Relaxed structures from a DFT study of interstitial Co in WS2 (P63/mmc)

They can include metastable forms and reference structures, such as a clean host or a free molecule. Learned potentials proposed many of the starting structures, and made any amorphous part.

A periodic cell (CoS36W18, charge +3), relaxed in r2SCAN+rVV10:
55
Lattice="9.5115 0 0 4.7557 8.2372 0 0 0 12.4942" pbc="T T T"
Co 14.242 8.217 0
S 1.531 0.888 1.544
S 4.756 0.912 1.527
S 7.993 0.886 1.535
S 3.163 3.667 1.526
S 6.356 3.672 1.522
S 9.517 3.667 1.55
S 4.761 6.486 1.54
S 7.929 6.415 1.552
S 11.102 6.415 1.552
W 3.171 1.833 3.071
W 6.333 1.834 3.066
W 9.503 1.845 3.126
W 4.751 4.567 3.064
W 7.925 4.578 3.098
W 11.097 4.578 3.102
W 6.347 7.311 3.13
W 9.511 7.328 3.102
W 12.671 7.321 3.128
S 4.761 0.943 4.641
S 3.192 3.658 4.641
S 6.324 3.656 4.636
S 1.601 0.932 4.657
S 7.908 0.935 4.662
S 9.512 3.68 4.671
S 4.755 6.388 4.66
S 7.941 6.405 4.673
S 11.09 6.408 4.673
S 3.178 1.828 7.816
S 6.326 1.832 7.816
S 9.512 1.846 7.83
S 4.755 4.556 7.816
S 7.945 4.582 7.847
S 11.077 4.579 7.846
S 6.36 7.307 7.827
S 9.509 7.296 7.847
S 12.664 7.304 7.828
W 1.598 0.918 9.364
W 4.757 0.91 9.387
W 7.919 0.925 9.357
W 3.167 3.663 9.386
W 6.345 3.662 9.387
W 9.514 3.668 9.419
W 4.765 6.393 9.358
W 7.933 6.402 9.419
W 11.095 6.404 9.42
S 3.166 1.825 10.937
S 6.338 1.825 10.936
S 4.752 4.572 10.937
S 12.742 7.356 10.935
S 9.506 1.757 10.953
S 7.913 4.565 10.966
S 11.1 4.568 10.962
S 6.278 7.349 10.954
S 9.51 7.325 10.96

A periodic cell (CoS36W18, charge +1), relaxed in r2SCAN+rVV10:
55
Lattice="9.5115 0 0 4.7557 8.2372 0 0 0 12.4942" pbc="T T T"
Co 3.156 1.824 0.528
S 1.562 0.905 1.531
S 4.774 0.92 1.528
S 7.931 0.923 1.547
S 3.182 3.676 1.529
S 6.339 3.662 1.542
S 9.52 3.662 1.546
S 4.763 6.409 1.545
S 7.93 6.414 1.545
S 11.105 6.412 1.542
W 3.162 1.823 3.128
W 6.337 1.826 3.094
W 9.501 1.826 3.102
W 4.751 4.574 3.093
W 7.92 4.571 3.088
W 11.092 4.575 3.095
W 6.333 7.314 3.1
W 9.509 7.317 3.095
W 12.68 7.319 3.095
S 1.576 0.91 4.664
S 4.764 0.91 4.659
S 7.923 0.913 4.657
S 3.171 3.673 4.657
S 6.344 3.665 4.651
S 9.512 3.67 4.653
S 4.753 6.408 4.656
S 7.932 6.406 4.652
S 11.104 6.412 4.655
S 3.17 1.829 7.847
S 6.344 1.833 7.836
S 9.507 1.832 7.837
S 4.761 4.574 7.836
S 7.926 4.574 7.847
S 11.089 4.575 7.837
S 6.341 7.312 7.836
S 9.51 7.311 7.836
S 12.68 7.318 7.839
W 1.58 0.912 9.393
W 4.772 0.91 9.392
W 7.931 0.922 9.398
W 3.175 3.679 9.393
W 6.345 3.664 9.404
W 9.518 3.663 9.403
W 4.763 6.407 9.398
W 7.931 6.414 9.403
W 11.1 6.409 9.397
S 3.17 1.83 10.93
S 6.338 1.822 10.952
S 9.508 1.822 10.953
S 4.749 4.578 10.953
S 7.925 4.575 10.956
S 11.097 4.578 10.955
S 6.333 7.322 10.953
S 9.513 7.321 10.954
S 12.679 7.319 10.951

A periodic cell (CoS36W18, charge +1, atomic moments summing to 1.9 μB), relaxed in r2SCAN+rVV10:
55
Lattice="9.5115 0 0 4.7557 8.2372 0 0 0 12.4942" pbc="T T T"
Co 3.083 1.839 0.477
S 1.524 0.861 1.595
S 4.776 0.92 1.576
S 7.923 0.92 1.589
S 3.2 3.709 1.59
S 6.351 3.671 1.586
S 9.516 3.659 1.582
S 4.762 6.406 1.596
S 7.925 6.405 1.586
S 11.1 6.413 1.582
W 6.343 1.842 3.146
W 7.931 4.573 3.142
W 11.09 4.576 3.141
W 9.503 7.313 3.142
W 12.678 7.319 3.146
W 3.165 1.831 3.173
W 9.498 1.829 3.152
W 4.773 4.578 3.16
W 6.341 7.301 3.166
S 1.585 0.915 4.713
S 4.761 0.915 4.703
S 7.924 0.915 4.709
S 3.172 3.669 4.709
S 6.358 3.663 4.714
S 9.519 3.664 4.708
S 4.752 6.409 4.719
S 7.943 6.403 4.713
S 11.097 6.408 4.703
S 3.173 1.829 7.792
S 6.351 1.831 7.785
S 9.504 1.831 7.79
S 4.764 4.581 7.785
S 7.927 4.574 7.798
S 11.086 4.58 7.785
S 6.339 7.312 7.788
S 9.512 7.309 7.786
S 12.679 7.319 7.796
W 1.574 0.907 9.337
W 4.783 0.904 9.333
W 3.175 3.689 9.331
W 7.93 0.918 9.355
W 6.344 3.662 9.353
W 9.517 3.662 9.354
W 4.76 6.409 9.353
W 7.93 6.411 9.353
W 11.098 6.407 9.353
S 3.184 1.835 10.84
S 6.341 1.824 10.909
S 9.514 1.825 10.911
S 4.752 4.575 10.907
S 7.925 4.574 10.913
S 11.098 4.574 10.911
S 6.338 7.322 10.909
S 9.513 7.319 10.911
S 12.68 7.318 10.914

A periodic cell (CoS36W18, charge -1), relaxed in r2SCAN+rVV10:
55
Lattice="9.5115 0 0 4.7557 8.2372 0 0 0 12.4942" pbc="T T T"
Co 3.155 1.822 0.559
S 1.532 0.891 1.497
S 4.803 0.902 1.5
S 3.181 3.707 1.497
S 7.926 0.926 1.572
S 6.343 3.664 1.563
S 9.516 3.664 1.563
S 4.761 6.404 1.57
S 7.93 6.411 1.562
S 11.1 6.409 1.572
W 3.163 1.824 3.11
W 6.337 1.838 3.13
W 9.504 1.836 3.13
W 4.759 4.568 3.128
W 7.924 4.574 3.121
W 11.09 4.567 3.126
W 6.341 7.312 3.128
W 9.502 7.316 3.126
W 12.679 7.32 3.123
S 1.599 0.923 4.671
S 4.743 0.924 4.67
S 7.926 0.915 4.686
S 3.172 3.645 4.671
S 6.347 3.666 4.686
S 9.512 3.665 4.683
S 4.755 6.408 4.685
S 7.927 6.407 4.682
S 11.101 6.409 4.683
S 3.169 1.83 7.829
S 6.341 1.831 7.815
S 9.507 1.83 7.814
S 4.758 4.573 7.815
S 7.927 4.575 7.821
S 11.093 4.575 7.815
S 6.339 7.316 7.812
S 9.51 7.319 7.815
S 12.681 7.32 7.818
W 1.584 0.914 9.371
W 4.764 0.915 9.375
W 7.93 0.921 9.376
W 3.174 3.67 9.376
W 6.345 3.663 9.376
W 9.519 3.661 9.377
W 4.764 6.408 9.375
W 7.93 6.415 9.376
W 11.099 6.409 9.373
S 6.335 1.826 10.935
S 9.516 1.822 10.935
S 4.752 4.572 10.934
S 7.927 4.575 10.935
S 11.098 4.574 10.935
S 6.339 7.325 10.936
S 9.512 7.322 10.935
S 12.681 7.319 10.932
S 3.163 1.829 10.969

A periodic cell (CoS36W18, atomic moments summing to 0.9 μB), relaxed in r2SCAN+rVV10:
55
Lattice="9.5115 0 0 4.7557 8.2372 0 0 0 12.4942" pbc="T T T"
Co 3.158 1.824 0.524
S 1.557 0.902 1.537
S 4.779 0.913 1.539
S 3.178 3.683 1.539
S 7.929 0.923 1.569
S 6.34 3.663 1.564
S 9.517 3.663 1.565
S 4.761 6.408 1.568
S 7.929 6.413 1.565
S 11.1 6.41 1.567
W 6.34 1.831 3.125
W 9.504 1.831 3.13
W 4.755 4.574 3.125
W 7.922 4.573 3.118
W 11.09 4.574 3.129
W 6.339 7.314 3.129
W 9.507 7.315 3.129
W 12.68 7.32 3.123
W 3.166 1.826 3.157
S 1.581 0.913 4.69
S 4.762 0.913 4.687
S 7.925 0.913 4.687
S 3.171 3.667 4.687
S 6.345 3.664 4.683
S 9.509 3.666 4.685
S 4.753 6.408 4.687
S 7.929 6.404 4.684
S 11.103 6.411 4.686
S 3.17 1.829 7.819
S 6.346 1.834 7.807
S 9.506 1.833 7.808
S 4.761 4.576 7.807
S 7.926 4.575 7.818
S 11.089 4.577 7.807
S 6.34 7.314 7.807
S 9.511 7.313 7.807
S 12.681 7.32 7.813
W 1.577 0.91 9.364
W 4.772 0.909 9.362
W 7.929 0.921 9.372
W 3.173 3.679 9.364
W 6.343 3.662 9.374
W 9.517 3.661 9.375
W 4.761 6.407 9.372
W 7.929 6.413 9.375
W 11.098 6.408 9.37
S 3.171 1.829 10.914
S 6.337 1.824 10.931
S 9.512 1.823 10.932
S 4.751 4.575 10.931
S 7.926 4.575 10.934
S 11.099 4.577 10.931
S 6.336 7.323 10.932
S 9.514 7.322 10.931
S 12.681 7.32 10.931

A periodic cell (CoS36W18, charge +2, atomic moments summing to 1 μB), relaxed in r2SCAN+rVV10:
55
Lattice="9.5115 0 0 4.7557 8.2372 0 0 0 12.4942" pbc="T T T"
Co 3.079 1.868 0.458
S 1.534 0.857 1.617
S 4.771 0.914 1.594
S 7.924 0.917 1.602
S 3.203 3.721 1.612
S 6.35 3.67 1.6
S 9.519 3.66 1.595
S 4.764 6.404 1.612
S 7.927 6.402 1.599
S 11.101 6.413 1.595
W 3.161 1.829 3.183
W 6.339 1.839 3.154
W 9.497 1.828 3.16
W 4.772 4.579 3.176
W 7.932 4.57 3.153
W 11.09 4.58 3.153
W 6.34 7.296 3.179
W 9.503 7.311 3.153
W 12.679 7.318 3.158
S 1.581 0.913 4.723
S 4.761 0.915 4.711
S 7.923 0.918 4.715
S 3.172 3.671 4.719
S 6.36 3.661 4.724
S 9.519 3.664 4.716
S 4.753 6.41 4.731
S 7.944 6.4 4.724
S 11.095 6.411 4.713
S 3.174 1.827 7.78
S 6.353 1.832 7.778
S 9.501 1.83 7.779
S 4.765 4.58 7.777
S 7.926 4.573 7.792
S 11.086 4.579 7.778
S 6.338 7.308 7.778
S 9.513 7.305 7.777
S 12.68 7.318 7.79
W 1.574 0.907 9.319
W 4.785 0.902 9.319
W 7.932 0.919 9.344
W 3.177 3.688 9.32
W 6.345 3.663 9.343
W 9.518 3.661 9.342
W 4.762 6.409 9.342
W 7.931 6.414 9.343
W 11.099 6.407 9.343
S 3.182 1.827 10.816
S 6.338 1.824 10.896
S 9.514 1.824 10.896
S 4.75 4.576 10.895
S 7.925 4.575 10.899
S 11.098 4.573 10.898
S 6.336 7.325 10.895
S 9.513 7.321 10.898
S 12.679 7.319 10.901

A periodic cell (CoS36W18, charge +2, atomic moments summing to 2.8 μB), relaxed in r2SCAN+rVV10:
55
Lattice="9.5115 0 0 4.7557 8.2372 0 0 0 12.4942" pbc="T T T"
Co 3.157 1.824 0.476
S 1.527 0.884 1.602
S 4.811 0.888 1.601
S 7.928 0.923 1.599
S 3.173 3.721 1.599
S 6.351 3.667 1.591
S 9.509 3.667 1.592
S 4.761 6.406 1.597
S 7.929 6.404 1.591
S 11.096 6.408 1.595
W 7.924 4.575 3.15
W 12.677 7.318 3.149
W 3.166 1.826 3.172
W 6.346 1.844 3.158
W 9.498 1.843 3.16
W 4.771 4.572 3.156
W 11.076 4.575 3.158
W 6.345 7.303 3.159
W 9.502 7.304 3.159
S 1.586 0.916 4.713
S 4.756 0.917 4.713
S 7.925 0.913 4.715
S 3.172 3.663 4.71
S 6.348 3.667 4.721
S 9.51 3.667 4.723
S 4.754 6.407 4.714
S 7.928 6.405 4.723
S 11.099 6.409 4.715
S 3.17 1.829 7.786
S 6.351 1.832 7.78
S 9.501 1.83 7.781
S 4.763 4.582 7.78
S 7.926 4.575 7.794
S 11.088 4.581 7.78
S 6.336 7.31 7.781
S 9.513 7.307 7.779
S 12.68 7.319 7.792
W 1.564 0.904 9.325
W 4.787 0.901 9.324
W 7.93 0.918 9.349
W 3.174 3.695 9.325
W 6.343 3.663 9.348
W 9.517 3.662 9.348
W 4.76 6.408 9.349
W 7.93 6.413 9.348
W 11.1 6.408 9.349
S 3.172 1.831 10.805
S 6.34 1.826 10.901
S 9.509 1.826 10.902
S 4.753 4.577 10.903
S 7.926 4.575 10.905
S 11.095 4.577 10.905
S 6.336 7.32 10.902
S 9.512 7.319 10.904
S 12.68 7.319 10.909

A periodic cell (CoS76W38, atomic moments summing to 0.9 μB), relaxed in r2SCAN+rVV10:
115
Lattice="-11.0967 -8.2372 0 -12.6819 5.4914 0 -6.341 0 -12.4942" pbc="T T T"
Co -26.957 -0.918 -11.975
S -15.88 -7.337 -10.954
S -14.266 -4.549 -10.952
S -25.341 -1.842 -10.952
S -23.777 -4.58 -10.933
S -20.607 -4.578 -10.936
S -17.436 -4.577 -10.935
S -22.188 -1.832 -10.933
S -19.021 -1.831 -10.936
S -15.855 -1.825 -10.933
S -12.68 -1.826 -10.933
S -9.513 -1.83 -10.934
S -23.781 0.915 -10.934
S -20.61 0.913 -10.936
S -17.44 0.917 -10.936
S -14.268 0.918 -10.936
S -11.097 0.915 -10.936
S -7.931 0.915 -10.932
S -19.027 3.657 -10.932
S -15.854 3.664 -10.934
W -17.445 -6.401 -9.367
W -25.363 -3.669 -9.367
W -22.19 -3.663 -9.373
W -19.022 -3.66 -9.375
W -15.86 -3.654 -9.367
W -12.674 -3.655 -9.368
W -23.77 -0.91 -9.369
W -20.605 -0.916 -9.373
W -17.439 -0.91 -9.373
W -14.267 -0.911 -9.374
W -11.096 -0.912 -9.372
W -7.929 -0.916 -9.372
W -22.193 1.831 -9.374
W -19.026 1.829 -9.372
W -15.853 1.831 -9.375
W -12.68 1.829 -9.372
W -9.513 1.83 -9.372
W -17.439 4.568 -9.366
W -14.266 -6.406 -9.335
S -15.862 -7.327 -7.806
S -20.605 -4.577 -7.811
S -17.44 -4.573 -7.808
S -14.267 -4.564 -7.807
S -11.094 -4.575 -7.808
S -25.354 -1.836 -7.807
S -22.187 -1.835 -7.81
S -19.021 -1.831 -7.812
S -15.852 -1.821 -7.81
S -12.683 -1.822 -7.809
S -9.514 -1.832 -7.811
S -20.611 0.913 -7.811
S -17.439 0.918 -7.811
S -14.268 0.919 -7.811
S -11.097 0.916 -7.81
S -7.933 0.911 -7.808
S -19.03 3.656 -7.808
S -15.852 3.658 -7.807
S -12.676 3.657 -7.809
S -17.437 -6.409 -4.687
S -14.269 -6.406 -4.687
S -11.105 -6.403 -4.696
S -22.194 -3.67 -4.696
S -19.021 -3.67 -4.696
S -15.852 -3.661 -4.687
S -12.683 -3.66 -4.687
S -9.519 -3.656 -4.696
S -20.608 -0.915 -4.684
S -17.429 -0.912 -4.696
S -14.265 -0.915 -4.687
S -11.098 -0.914 -4.687
S -7.926 -0.915 -4.687
S -4.754 -0.914 -4.687
S -19.015 1.837 -4.696
S -15.85 1.831 -4.687
S -12.682 1.828 -4.687
S -9.511 1.829 -4.687
S -14.267 4.576 -4.688
W -12.685 -7.322 -3.128
W -20.609 -4.576 -3.129
W -17.438 -4.579 -3.127
W -14.268 -4.577 -3.125
W -11.097 -4.578 -3.129
W -7.926 -4.559 -3.141
W -22.209 -1.84 -3.141
W -19.008 -1.84 -3.141
W -15.851 -1.83 -3.127
W -12.682 -1.831 -3.124
W -9.513 -1.83 -3.127
W -6.34 -1.83 -3.127
W -17.439 0.914 -3.129
W -14.268 0.913 -3.124
W -11.098 0.915 -3.124
W -7.926 0.914 -3.125
W -4.756 0.915 -3.124
W -15.852 3.661 -3.125
W -12.683 3.658 -3.127
S -14.267 -6.406 -1.563
S -11.096 -6.41 -1.569
S -22.195 -3.659 -1.569
S -19.02 -3.659 -1.569
S -15.853 -3.661 -1.565
S -12.68 -3.662 -1.564
S -9.508 -3.661 -1.57
S -6.343 -3.661 -1.569
S -20.608 -0.915 -1.592
S -17.438 -0.918 -1.569
S -14.266 -0.916 -1.562
S -11.096 -0.915 -1.563
S -7.926 -0.916 -1.564
S -4.755 -0.915 -1.563
S -15.853 1.83 -1.564
S -12.682 1.831 -1.563
S -9.511 1.833 -1.564
S -6.341 1.83 -1.563
S -14.266 4.577 -1.565

A periodic cell (CoS76W38, charge +1, atomic moments summing to 1.9 μB), relaxed in r2SCAN+rVV10:
115
Lattice="-11.0967 -8.2372 0 -12.6819 5.4914 0 -6.341 0 -12.4942" pbc="T T T"
Co -27.049 -0.896 -12.036
S -15.921 -7.383 -10.891
S -23.78 -4.581 -10.914
S -20.609 -4.575 -10.915
S -17.439 -4.579 -10.91
S -14.242 -4.518 -10.893
S -25.348 -1.834 -10.91
S -22.188 -1.826 -10.914
S -19.02 -1.829 -10.915
S -15.853 -1.822 -10.911
S -12.671 -1.821 -10.905
S -9.506 -1.827 -10.905
S -23.77 0.926 -10.909
S -20.605 0.916 -10.91
S -17.438 0.915 -10.909
S -14.266 0.913 -10.911
S -11.095 0.917 -10.911
S -7.938 0.914 -10.906
S -19.027 3.651 -10.9
S -15.861 3.653 -10.906
W -25.372 -3.671 -9.351
W -22.195 -3.658 -9.357
W -19.022 -3.66 -9.354
W -20.605 -0.916 -9.352
W -17.437 -0.914 -9.35
W -12.681 1.83 -9.351
W -17.456 -6.404 -9.34
W -14.274 -6.403 -9.318
W -15.86 -3.653 -9.349
W -12.659 -3.648 -9.333
W -23.771 -0.902 -9.35
W -14.264 -0.914 -9.348
W -11.092 -0.909 -9.344
W -7.926 -0.915 -9.341
W -22.189 1.831 -9.346
W -19.024 1.825 -9.343
W -15.85 1.827 -9.348
W -9.516 1.833 -9.348
W -17.441 4.55 -9.324
S -15.862 -7.326 -7.777
S -20.61 -4.57 -7.793
S -17.441 -4.57 -7.784
S -14.266 -4.564 -7.782
S -11.084 -4.577 -7.777
S -25.359 -1.833 -7.79
S -22.191 -1.831 -7.793
S -19.022 -1.831 -7.791
S -15.852 -1.827 -7.787
S -12.676 -1.818 -7.779
S -9.51 -1.83 -7.783
S -20.607 0.909 -7.786
S -17.434 0.912 -7.786
S -14.264 0.915 -7.788
S -11.097 0.922 -7.785
S -7.936 0.918 -7.779
S -19.031 3.649 -7.772
S -15.842 3.651 -7.775
S -12.681 3.662 -7.793
S -17.435 -6.411 -4.693
S -14.269 -6.407 -4.692
S -11.11 -6.403 -4.71
S -22.197 -3.676 -4.712
S -19.016 -3.679 -4.714
S -15.847 -3.664 -4.695
S -12.684 -3.658 -4.693
S -9.522 -3.647 -4.712
S -20.603 -0.915 -4.714
S -17.417 -0.912 -4.715
S -14.26 -0.914 -4.693
S -11.098 -0.911 -4.692
S -7.926 -0.911 -4.694
S -4.752 -0.911 -4.693
S -19.009 1.845 -4.715
S -15.847 1.833 -4.694
S -12.683 1.828 -4.693
S -9.512 1.826 -4.694
S -14.269 4.575 -4.694
W -7.922 -4.55 -3.172
W -22.209 -1.842 -3.168
W -18.995 -1.844 -3.171
W -12.682 -7.321 -3.135
W -20.606 -4.574 -3.144
W -17.435 -4.58 -3.137
W -14.265 -4.577 -3.131
W -11.093 -4.576 -3.142
W -15.847 -1.83 -3.138
W -12.679 -1.83 -3.13
W -9.512 -1.827 -3.136
W -6.338 -1.828 -3.138
W -17.437 0.915 -3.145
W -14.266 0.914 -3.131
W -11.097 0.917 -3.13
W -7.925 0.916 -3.131
W -4.754 0.915 -3.13
W -15.852 3.661 -3.132
W -12.681 3.66 -3.136
S -20.591 -0.912 -1.669
S -14.265 -6.407 -1.57
S -11.088 -6.41 -1.585
S -22.192 -3.655 -1.587
S -19.019 -3.657 -1.586
S -15.852 -3.661 -1.574
S -12.675 -3.664 -1.573
S -9.503 -3.663 -1.585
S -6.344 -3.662 -1.588
S -17.437 -0.919 -1.587
S -14.266 -0.917 -1.571
S -11.094 -0.914 -1.57
S -7.925 -0.915 -1.573
S -4.756 -0.916 -1.571
S -15.857 1.827 -1.575
S -12.683 1.833 -1.57
S -9.511 1.837 -1.574
S -6.34 1.831 -1.57
S -14.266 4.576 -1.573

A periodic cell (CoS76W38, charge -1), relaxed in r2SCAN+rVV10:
115
Lattice="-11.0967 -8.2372 0 -12.6819 5.4914 0 -6.341 0 -12.4942" pbc="T T T"
Co -26.953 -0.916 -11.948
S -15.897 -7.347 -11.013
S -14.267 -4.525 -11.012
S -25.319 -1.855 -11.011
S -23.778 -4.579 -10.938
S -20.609 -4.575 -10.938
S -17.44 -4.574 -10.947
S -22.19 -1.828 -10.937
S -19.023 -1.829 -10.938
S -15.856 -1.828 -10.938
S -12.679 -1.828 -10.937
S -9.511 -1.829 -10.937
S -23.776 0.918 -10.947
S -20.608 0.916 -10.938
S -17.438 0.916 -10.938
S -14.266 0.915 -10.938
S -11.097 0.916 -10.938
S -7.93 0.918 -10.938
S -19.023 3.658 -10.937
S -15.852 3.659 -10.947
W -17.439 -6.398 -9.38
W -14.267 -6.406 -9.395
W -25.37 -3.665 -9.38
W -22.195 -3.659 -9.379
W -19.024 -3.659 -9.38
W -15.86 -3.664 -9.381
W -12.674 -3.664 -9.38
W -23.778 -0.906 -9.38
W -20.607 -0.914 -9.376
W -17.438 -0.913 -9.376
W -14.267 -0.916 -9.379
W -11.096 -0.913 -9.375
W -7.925 -0.914 -9.379
W -22.192 1.832 -9.379
W -19.024 1.83 -9.376
W -15.853 1.83 -9.38
W -12.681 1.83 -9.376
W -9.514 1.831 -9.375
W -17.431 4.572 -9.381
S -15.842 -7.315 -7.833
S -20.608 -4.574 -7.817
S -17.438 -4.575 -7.82
S -14.267 -4.588 -7.833
S -11.096 -4.575 -7.819
S -25.374 -1.824 -7.832
S -22.195 -1.829 -7.817
S -19.022 -1.831 -7.816
S -15.851 -1.832 -7.818
S -12.683 -1.832 -7.818
S -9.51 -1.83 -7.817
S -20.609 0.917 -7.815
S -17.436 0.917 -7.816
S -14.268 0.915 -7.818
S -11.097 0.916 -7.814
S -7.924 0.916 -7.817
S -19.021 3.664 -7.818
S -15.852 3.661 -7.82
S -12.683 3.664 -7.817
S -17.437 -6.408 -4.688
S -14.268 -6.406 -4.688
S -11.101 -6.405 -4.693
S -22.194 -3.665 -4.692
S -19.022 -3.665 -4.692
S -15.853 -3.661 -4.688
S -12.682 -3.662 -4.687
S -9.515 -3.659 -4.692
S -20.608 -0.915 -4.678
S -17.435 -0.914 -4.692
S -14.267 -0.916 -4.687
S -11.097 -0.915 -4.688
S -7.926 -0.916 -4.687
S -4.755 -0.915 -4.688
S -19.02 1.833 -4.692
S -15.853 1.829 -4.686
S -12.683 1.829 -4.688
S -9.512 1.831 -4.687
S -14.267 4.576 -4.688
W -12.682 -7.32 -3.127
W -20.608 -4.573 -3.128
W -17.439 -4.577 -3.128
W -14.268 -4.577 -3.126
W -11.094 -4.578 -3.128
W -7.927 -4.568 -3.13
W -22.201 -1.835 -3.131
W -19.016 -1.835 -3.13
W -15.853 -1.829 -3.127
W -12.682 -1.83 -3.126
W -9.513 -1.832 -3.127
W -6.339 -1.831 -3.127
W -17.441 0.913 -3.127
W -14.267 0.914 -3.126
W -11.097 0.915 -3.126
W -7.926 0.915 -3.127
W -4.755 0.915 -3.127
W -15.852 3.661 -3.127
W -12.68 3.66 -3.128
S -14.267 -6.407 -1.565
S -11.095 -6.41 -1.567
S -22.195 -3.658 -1.567
S -19.022 -3.659 -1.567
S -15.853 -3.661 -1.566
S -12.68 -3.663 -1.566
S -9.509 -3.662 -1.566
S -6.345 -3.661 -1.566
S -17.44 -0.918 -1.566
S -14.267 -0.916 -1.565
S -11.097 -0.915 -1.565
S -7.926 -0.916 -1.566
S -4.755 -0.915 -1.566
S -15.854 1.829 -1.566
S -12.682 1.83 -1.565
S -9.511 1.832 -1.566
S -6.341 1.83 -1.566
S -14.266 4.576 -1.566
S -20.609 -0.916 -1.543

A periodic cell (CoS76W38, atomic moments summing to 1 μB), relaxed in r2SCAN+rVV10:
115
Lattice="-11.0967 -8.2372 0 -12.6819 5.4914 0 -6.341 0 -12.4942" pbc="T T T"
Co -26.957 -0.918 -11.975
S -15.88 -7.337 -10.954
S -14.266 -4.549 -10.952
S -25.341 -1.842 -10.952
S -23.777 -4.58 -10.933
S -20.607 -4.578 -10.936
S -17.436 -4.577 -10.935
S -22.188 -1.832 -10.933
S -19.021 -1.831 -10.936
S -15.855 -1.825 -10.933
S -12.68 -1.826 -10.933
S -9.513 -1.83 -10.934
S -23.781 0.915 -10.934
S -20.61 0.913 -10.936
S -17.44 0.917 -10.936
S -14.268 0.918 -10.936
S -11.097 0.915 -10.936
S -7.931 0.915 -10.932
S -19.027 3.657 -10.932
S -15.854 3.664 -10.934
W -17.445 -6.401 -9.367
W -25.363 -3.669 -9.367
W -22.19 -3.663 -9.373
W -19.022 -3.66 -9.375
W -15.86 -3.654 -9.367
W -12.674 -3.655 -9.368
W -23.77 -0.91 -9.369
W -20.605 -0.916 -9.373
W -17.439 -0.91 -9.373
W -14.267 -0.911 -9.374
W -11.096 -0.912 -9.372
W -7.929 -0.916 -9.372
W -22.193 1.831 -9.374
W -19.026 1.829 -9.372
W -15.853 1.831 -9.375
W -12.68 1.829 -9.372
W -9.513 1.83 -9.372
W -17.439 4.568 -9.366
W -14.266 -6.406 -9.335
S -15.862 -7.327 -7.806
S -20.605 -4.577 -7.811
S -17.44 -4.573 -7.808
S -14.267 -4.564 -7.807
S -11.094 -4.575 -7.808
S -25.354 -1.836 -7.807
S -22.187 -1.835 -7.81
S -19.021 -1.831 -7.812
S -15.852 -1.821 -7.81
S -12.683 -1.822 -7.809
S -9.514 -1.832 -7.811
S -20.611 0.913 -7.811
S -17.439 0.918 -7.811
S -14.268 0.919 -7.811
S -11.097 0.916 -7.81
S -7.933 0.911 -7.808
S -19.03 3.656 -7.808
S -15.852 3.658 -7.807
S -12.676 3.657 -7.809
S -17.437 -6.409 -4.687
S -14.269 -6.406 -4.687
S -11.105 -6.403 -4.696
S -22.194 -3.67 -4.696
S -19.021 -3.67 -4.696
S -15.852 -3.661 -4.687
S -12.683 -3.66 -4.687
S -9.519 -3.656 -4.696
S -20.608 -0.915 -4.684
S -17.429 -0.912 -4.696
S -14.265 -0.915 -4.687
S -11.098 -0.914 -4.687
S -7.926 -0.915 -4.687
S -4.754 -0.914 -4.687
S -19.015 1.837 -4.696
S -15.85 1.831 -4.687
S -12.682 1.828 -4.687
S -9.511 1.829 -4.687
S -14.267 4.576 -4.688
W -12.685 -7.322 -3.128
W -20.609 -4.576 -3.129
W -17.438 -4.579 -3.127
W -14.268 -4.577 -3.125
W -11.097 -4.578 -3.129
W -7.926 -4.559 -3.141
W -22.209 -1.84 -3.141
W -19.008 -1.84 -3.141
W -15.851 -1.83 -3.127
W -12.682 -1.831 -3.124
W -9.513 -1.83 -3.127
W -6.34 -1.83 -3.127
W -17.439 0.914 -3.129
W -14.268 0.913 -3.124
W -11.098 0.915 -3.124
W -7.926 0.914 -3.125
W -4.756 0.915 -3.124
W -15.852 3.661 -3.125
W -12.683 3.658 -3.127
S -14.267 -6.406 -1.563
S -11.096 -6.41 -1.569
S -22.195 -3.659 -1.569
S -19.02 -3.659 -1.569
S -15.853 -3.661 -1.565
S -12.68 -3.662 -1.564
S -9.508 -3.661 -1.57
S -6.343 -3.661 -1.569
S -20.608 -0.915 -1.592
S -17.438 -0.918 -1.569
S -14.266 -0.916 -1.562
S -11.096 -0.915 -1.563
S -7.926 -0.916 -1.564
S -4.755 -0.915 -1.563
S -15.853 1.83 -1.564
S -12.682 1.831 -1.563
S -9.511 1.833 -1.564
S -6.341 1.83 -1.563
S -14.266 4.577 -1.565
